Relaxed structures: HfScCu2Si2

Biaxial strain was applied to HfScCu2Si2 in the (100) plane. Positive strain is tensile. Indices refer to the conventional cell of the ordered crystal (P21/m). The atoms and the rest of the lattice relaxed, so that the only stress is the imposed one.

HfScCu2Si2 (P21/m), relaxed in PBEsol (GPAW):
{"group": "P2_1/m", "cell": {"a": 6.425, "b": 3.916, "c": 7.18, "beta": 90.25}, "sites": [["Cu", "2e", 0.1624, 0.25, 0.5715], ["Cu", "2e", 0.3318, 0.75, 0.0744], ["Hf", "2e", 0.0089, 0.25, 0.1944], ["Sc", "2e", 0.4898, 0.75, 0.6981], ["Si", "2e", 0.2257, 0.75, 0.3954], ["Si", "2e", 0.2745, 0.25, 0.8981]]}

HfScCu2Si2 (P21/m), -2.4% biaxial strain in the (100) plane, relaxed in r2SCAN (VASP):
{"group": "P2_1/m", "cell": {"a": 6.587, "b": 3.832, "c": 7.029, "beta": 90.53}, "sites": [["Cu", "2e", 0.1569, 0.25, 0.5705], ["Cu", "2e", 0.3319, 0.75, 0.0748], ["Hf", "2e", 0.009, 0.25, 0.1913], ["Sc", "2e", 0.4903, 0.75, 0.697], ["Si", "2e", 0.2249, 0.75, 0.3946], ["Si", "2e", 0.2741, 0.25, 0.897]]}

HfScCu2Si2 (P21/m), -2.4% biaxial strain in the (100) plane, relaxed in PBEsol (GPAW):
{"group": "P2_1/m", "cell": {"a": 6.541, "b": 3.822, "c": 7.007, "beta": 90.27}, "sites": [["Cu", "2e", 0.1598, 0.25, 0.5708], ["Cu", "2e", 0.3355, 0.75, 0.0738], ["Hf", "2e", 0.0089, 0.25, 0.191], ["Sc", "2e", 0.49, 0.75, 0.6948], ["Si", "2e", 0.2248, 0.75, 0.3936], ["Si", "2e", 0.2757, 0.25, 0.8956]]}

HfScCu2Si2 (P21/m), -1.2% biaxial strain in the (100) plane, relaxed in r2SCAN (VASP):
{"group": "P2_1/m", "cell": {"a": 6.529, "b": 3.879, "c": 7.115, "beta": 90.5}, "sites": [["Cu", "2e", 0.1581, 0.25, 0.5708], ["Cu", "2e", 0.3304, 0.75, 0.0752], ["Hf", "2e", 0.0089, 0.25, 0.1928], ["Sc", "2e", 0.4902, 0.75, 0.6984], ["Si", "2e", 0.2251, 0.75, 0.3953], ["Si", "2e", 0.2738, 0.25, 0.8984]]}

HfScCu2Si2 (P21/m), -1.2% biaxial strain in the (100) plane, relaxed in PBEsol (GPAW):
{"group": "P2_1/m", "cell": {"a": 6.482, "b": 3.869, "c": 7.093, "beta": 90.26}, "sites": [["Cu", "2e", 0.1613, 0.25, 0.5712], ["Cu", "2e", 0.3335, 0.75, 0.0742], ["Hf", "2e", 0.0089, 0.25, 0.1928], ["Sc", "2e", 0.49, 0.75, 0.6965], ["Si", "2e", 0.2252, 0.75, 0.3946], ["Si", "2e", 0.2752, 0.25, 0.897]]}

HfScCu2Si2 (P21/m), +1.2% biaxial strain in the (100) plane, relaxed in r2SCAN (VASP):
{"group": "P2_1/m", "cell": {"a": 6.425, "b": 3.974, "c": 7.288, "beta": 90.44}, "sites": [["Cu", "2e", 0.1598, 0.25, 0.5711], ["Cu", "2e", 0.3283, 0.75, 0.0754], ["Hf", "2e", 0.0089, 0.25, 0.1956], ["Sc", "2e", 0.4899, 0.75, 0.7008], ["Si", "2e", 0.2259, 0.75, 0.3965], ["Si", "2e", 0.2728, 0.25, 0.9006]]}

HfScCu2Si2 (P21/m), +1.2% biaxial strain in the (100) plane, relaxed in PBEsol (GPAW):
{"group": "P2_1/m", "cell": {"a": 6.372, "b": 3.963, "c": 7.265, "beta": 90.23}, "sites": [["Cu", "2e", 0.1635, 0.25, 0.5716], ["Cu", "2e", 0.3305, 0.75, 0.0745], ["Hf", "2e", 0.0091, 0.25, 0.196], ["Sc", "2e", 0.4897, 0.75, 0.6996], ["Si", "2e", 0.2264, 0.75, 0.396], ["Si", "2e", 0.2737, 0.25, 0.8992]]}

HfScCu2Si2 (P21/m), +2.4% biaxial strain in the (100) plane, relaxed in r2SCAN (VASP):
{"group": "P2_1/m", "cell": {"a": 6.376, "b": 4.021, "c": 7.374, "beta": 90.41}, "sites": [["Cu", "2e", 0.1604, 0.25, 0.571], ["Cu", "2e", 0.328, 0.75, 0.0752], ["Hf", "2e", 0.0091, 0.25, 0.197], ["Sc", "2e", 0.4896, 0.75, 0.7019], ["Si", "2e", 0.2265, 0.75, 0.3968], ["Si", "2e", 0.2719, 0.25, 0.9013]]}

HfScCu2Si2 (P21/m), +2.4% biaxial strain in the (100) plane, relaxed in PBEsol (GPAW):
{"group": "P2_1/m", "cell": {"a": 6.321, "b": 4.01, "c": 7.352, "beta": 90.2}, "sites": [["Cu", "2e", 0.1649, 0.25, 0.5719], ["Cu", "2e", 0.3291, 0.75, 0.0746], ["Hf", "2e", 0.0091, 0.25, 0.1978], ["Sc", "2e", 0.4896, 0.75, 0.7012], ["Si", "2e", 0.2269, 0.75, 0.3968], ["Si", "2e", 0.2729, 0.25, 0.9003]]}

HfScCu2Si2 (P21/m), +2.4% biaxial strain in the (100) plane, other dimensions held, relaxed in r2SCAN (VASP):
{"group": "P2_1/m", "cell": {"a": 6.477, "b": 4.021, "c": 7.374, "beta": 90.47}, "sites": [["Cu", "2e", 0.1574, 0.25, 0.5704], ["Cu", "2e", 0.3279, 0.75, 0.0751], ["Hf", "2e", 0.0092, 0.25, 0.1956], ["Sc", "2e", 0.4895, 0.75, 0.7014], ["Si", "2e", 0.2264, 0.75, 0.396], ["Si", "2e", 0.2715, 0.25, 0.9007]]}

HfScCu2Si2 (P21/m), +2.4% biaxial strain in the (100) plane, other dimensions held, relaxed in PBEsol (GPAW):
{"group": "P2_1/m", "cell": {"a": 6.426, "b": 4.01, "c": 7.352, "beta": 90.25}, "sites": [["Cu", "2e", 0.1622, 0.25, 0.5714], ["Cu", "2e", 0.3299, 0.75, 0.0744], ["Hf", "2e", 0.0092, 0.25, 0.1963], ["Sc", "2e", 0.4895, 0.75, 0.7002], ["Si", "2e", 0.2264, 0.75, 0.3959], ["Si", "2e", 0.2727, 0.25, 0.8997]]}
